Computed properties of V2GaSi (P63/mmc)

This crystal was derived from Ta2GaC (P63/mmc) by replacing C by Si, then replacing Ta by V.

How was it computed?
The geometry is from r2SCAN (VASP, 500 eV cutoff) under symmetry constraints. Values from the machine-learned potential PET-OMAD-S follow a separate relaxation.

Computing times, on virtual CPUs of a shared AMD EPYC server
Method | k-points | One run
r2SCAN (VASP) | 12×12×3 | not given
r2SCAN (GPAW) | 12×12×3 | 4.3 min on 4 CPUs
MS-PBEl (VASP) | 12×12×3 | not given
PET-OMAD-S | n/a | under 1 s on 1 CPU
One run is the wall time to compute the 8-atom cell from scratch, at fixed geometry with those k-points, plus any analysis of its bands, orbitals and charges, which differs between methods.

The density of states is a broadened average over interpolated bands, and can be 20% or more from the value at the Fermi level itself.

Where are the atoms?
The crystal is hexagonal (P63/mmc). Its primitive cell in POSCAR format:
V2GaSi
1.0
3.3166 0 0
-1.6583 2.8722 0
0 0 12.5905
Si Ga V
2 2 4
Direct
0 0 0
0 0 0.5
0.3333 0.6667 0.25
0.6667 0.3333 0.75
0.3333 0.6667 0.6097
0.6667 0.3333 0.3903
0.6667 0.3333 0.1097
0.3333 0.6667 0.8903

What does the calculation predict?
Property | r2SCAN | PET-OMAD-S
Formation energy (eV/atom) | −0.015 | −0.014
Volume per atom (Å³) | 14.99 | 14.66
Bulk modulus (GPa) | n/a | 129
Density of states at E_F (states/eV per atom) | 0.84 | n/a

It has no band gap in r2SCAN, and the states at the Fermi level are mainly V d.

What is known of its stability?
At 0 K, PET-OMAD-S finds no imaginary vibration in a supercell of 32 atoms.